Computed properties of In2Sb2SeTe5 (Cm)

In2Sb2SeTe5 was built from Bi2Sb2SeTe5 (Cm; itself made from Sb2Te3 by substitution) by replacing Bi by In.

How was it computed?
We optimised the atoms and lattice with plane-wave PBEsol in VASP, keeping the symmetry. For comparison we relaxed it with the machine-learned potential PET-OMAD-S.

Computing times, on virtual CPUs of a shared server
Method | k-points | One run
PBEsol (VASP) | 6×3×6 | 5.3 min on 1 CPU
mBJ (VASP) | 6×3×6 | 27 min on 2 CPUs
PET-OMAD-S | n/a | under 1 s on 1 CPU
One run is the wall time to compute the 10-atom cell from scratch, at fixed geometry with those k-points, plus any analysis of its bands, orbitals and charges, which differs between methods.

Where are the atoms?
data_In2Sb2SeTe5
_symmetry_space_group_name_H-M 'Cm'
_symmetry_Int_Tables_number 8
_cell_length_a 19.586
_cell_length_b 4.227
_cell_length_c 7.255
_cell_angle_alpha 90
_cell_angle_beta 97.68
_cell_angle_gamma 90
loop_
_atom_site_label
_atom_site_fract_x
_atom_site_fract_y
_atom_site_fract_z
Se1 0.6773 0 0.8922
Sb1 0.8972 0 0.3045
Sb2 0.1015 0 0.7055
Te1 0.1836 0 0.3907
Te2 0.3131 0 0.0974
Te3 0.0016 0 0.0067
Te4 0.817 0 0.6134
Te5 0.5021 0 0.5039
In1 0.6033 0 0.189
In2 0.4033 0 0.7967

What does the calculation predict?
Method | Formation energy (eV/atom) | Volume per atom (Å³) | Bulk modulus (GPa)
PBEsol | −0.200 | 29.76 | n/a
PET-OMAD-S | −0.215 | 29.62 | 35

It has no band gap in PBEsol.

What is known of its stability?
At 0 K, PET-OMAD-S finds no imaginary vibration in a supercell of 80 atoms.